Relaxed structures: Mo2SSe2Te

One point defect at a time was put into Mo2SSe2Te: Se-on-S antisite; Te-on-Se antisite (site 1 of 2); Se vacancy (site 2 of 2). The perfect cell has 24 atoms. Its lattice was held, and the atoms relaxed.

Mo2SSe2Te (P3m1), relaxed in PBE+D3(BJ):
{"group": "P3m1", "cell": {"a": 3.296, "c": 12.828}, "sites": [["Mo", "1b", "1/3", "2/3", 0.2632], ["Mo", "1c", "2/3", "1/3", 0.739], ["S", "1b", "1/3", "2/3", 0.6217], ["Se", "1b", "1/3", "2/3", 0.87], ["Se", "1c", "2/3", "1/3", 0.392], ["Te", "1c", "2/3", "1/3", 0.1141]]}

A neutral Se-on-S antisite in Mo2SSe2Te (P3m1), 24-atom cell, relaxed in PBE+D3(BJ):
{"group": "P3m1", "cell": {"a": 6.593, "c": 12.828}, "sites": [["Mo", "1a", 0, 0, 0.7374], ["Mo", "1c", "2/3", "1/3", 0.2591], ["Mo", "3d", 0.1685, 0.337, 0.259], ["Mo", "3d", 0.5002, 0.0004, 0.7377], ["S", "3d", 0, 0.5, 0.3764], ["Se", "1a", 0, 0, 0.1305], ["Se", "1a", 0, 0, 0.3886], ["Se", "1c", "2/3", "1/3", 0.6085], ["Se", "3d", 0.1671, 0.3342, 0.609], ["Se", "3d", 0.5003, 0.0006, 0.1278], ["Te", "1c", "2/3", "1/3", 0.8867], ["Te", "3d", 0.1665, 0.3331, 0.8865]]}

A neutral Te-on-Se antisite (site 1 of 2) in Mo2SSe2Te (P3m1), 24-atom cell, relaxed in PBE+D3(BJ):
{"group": "P3m1", "cell": {"a": 6.593, "c": 12.828}, "sites": [["Mo", "1a", 0, 0, 0.2596], ["Mo", "1b", "1/3", "2/3", 0.7398], ["Mo", "3d", 0.0003, 0.5001, 0.2592], ["Mo", "3d", 0.3378, 0.1689, 0.7403], ["S", "1b", "1/3", "2/3", 0.3769], ["S", "3d", 0.3345, 0.1673, 0.3764], ["Se", "1b", "1/3", "2/3", 0.1284], ["Se", "3d", 0.0004, 0.5002, 0.6108], ["Se", "3d", 0.3329, 0.1665, 0.1285], ["Te", "1a", 0, 0, 0.5945], ["Te", "1a", 0, 0, 0.8863], ["Te", "3d", 0.0009, 0.5005, 0.8896]]}

A neutral Se vacancy (site 2 of 2) in Mo2SSe2Te (P3m1), 24-atom cell, spin-polarized, relaxed in PBE+D3(BJ):
{"group": "P3m1", "cell": {"a": 6.593, "c": 12.828}, "sites": [["Mo", "1a", 0, 0, 0.736], ["Mo", "1c", "2/3", "1/3", 0.262], ["Mo", "3d", 0.0004, 0.5002, 0.7365], ["Mo", "3d", 0.1636, 0.3272, 0.2615], ["S", "1a", 0, 0, 0.3777], ["S", "3d", 0.0068, 0.5034, 0.378], ["Se", "1c", "2/3", "1/3", 0.6079], ["Se", "3d", 0.1668, 0.3336, 0.6076], ["Se", "3d", 0.501, 0.002, 0.1309], ["Te", "1c", "2/3", "1/3", 0.8853], ["Te", "3d", 0.1662, 0.3324, 0.8858]]}
